Relaxed structures: HfTiSi2O8

In HfTiSi2O8, every Ti atom was replaced by Zr or Sn. Each began in the structure of HfTiSi2O8, and the atoms and the lattice relaxed within its symmetry.

HfTiSi2O8 (P2), unstable to distortion according to a learned potential, relaxed in r2SCAN (VASP):
{"group": "P2", "cell": {"a": 5.207, "b": 5.249, "c": 5.228, "beta": 118.59}, "sites": [["Hf", "1d", 0.5, 0.7563, 0.5], ["O", "2e", 0.1843, 0.0193, 0.4004], ["O", "2e", 0.1987, 0.2402, 0.9154], ["O", "2e", 0.2679, 0.7652, 0.0549], ["O", "2e", 0.2719, 0.4772, 0.5743], ["Si", "1a", 0, 0.0073, 0], ["Si", "1b", 0, 0.2462, 0.5], ["Ti", "1c", 0.5, 0.4865, 0]]}

HfTiSi2O8 (P2), unstable to distortion according to a learned potential, relaxed in PBE (VASP):
{"group": "P2", "cell": {"a": 5.25, "b": 5.289, "c": 5.294, "beta": 118.59}, "sites": [["Hf", "1d", 0.5, 0.7548, 0.5], ["O", "2e", 0.1841, 0.0185, 0.3991], ["O", "2e", 0.1982, 0.2411, 0.9134], ["O", "2e", 0.2696, 0.7652, 0.0574], ["O", "2e", 0.2735, 0.477, 0.577], ["Si", "1a", 0, 0.0082, 0], ["Si", "1b", 0, 0.2454, 0.5], ["Ti", "1c", 0.5, 0.4879, 0]]}

HfZrSi2O8 (P2), unstable to distortion according to a learned potential, relaxed in r2SCAN (VASP):
{"group": "P2", "cell": {"a": 5.268, "b": 5.332, "c": 5.346, "beta": 117.38}, "sites": [["Hf", "1d", 0.5, 0.7663, 0.5], ["O", "2e", 0.1846, 0.2286, 0.9046], ["O", "2e", 0.1898, 0.0197, 0.4111], ["O", "2e", 0.2645, 0.4787, 0.5615], ["O", "2e", 0.2655, 0.7738, 0.0661], ["Si", "1a", 0, 0.0044, 0], ["Si", "1b", 0, 0.2439, 0.5], ["Zr", "1c", 0.5, 0.4836, 0]]}

HfZrSi2O8 (P2), unstable to distortion according to a learned potential, relaxed in PBE (VASP):
{"group": "P2", "cell": {"a": 5.306, "b": 5.363, "c": 5.428, "beta": 117.45}, "sites": [["Hf", "1d", 0.5, 0.7645, 0.5], ["O", "2e", 0.1848, 0.2298, 0.9045], ["O", "2e", 0.1893, 0.019, 0.41], ["O", "2e", 0.2666, 0.4785, 0.5656], ["O", "2e", 0.2673, 0.7736, 0.0692], ["Si", "1a", 0, 0.0055, 0], ["Si", "1b", 0, 0.243, 0.5], ["Zr", "1c", 0.5, 0.4852, 0]]}

HfZrSi2O8 (P2), held on the lattice of HfTiSi2O8, relaxed in r2SCAN (VASP):
{"group": "P2", "cell": {"a": 5.207, "b": 5.249, "c": 5.228, "beta": 118.59}, "sites": [["Hf", "1d", 0.5, 0.7629, 0.5], ["O", "2e", 0.1868, 0.2309, 0.9099], ["O", "2e", 0.1911, 0.0175, 0.4151], ["O", "2e", 0.2601, 0.4769, 0.5509], ["O", "2e", 0.2616, 0.7753, 0.0558], ["Si", "1a", 0, 0.0064, 0], ["Si", "1b", 0, 0.2425, 0.5], ["Zr", "1c", 0.5, 0.487, 0]]}

HfZrSi2O8 (P2), held on the lattice of HfTiSi2O8, relaxed in PBE (VASP):
{"group": "P2", "cell": {"a": 5.25, "b": 5.289, "c": 5.294, "beta": 118.59}, "sites": [["Hf", "1d", 0.5, 0.7619, 0.5], ["O", "2e", 0.187, 0.2318, 0.9093], ["O", "2e", 0.1905, 0.017, 0.4135], ["O", "2e", 0.262, 0.4769, 0.5543], ["O", "2e", 0.2631, 0.7749, 0.0582], ["Si", "1a", 0, 0.007, 0], ["Si", "1b", 0, 0.242, 0.5], ["Zr", "1c", 0.5, 0.4878, 0]]}
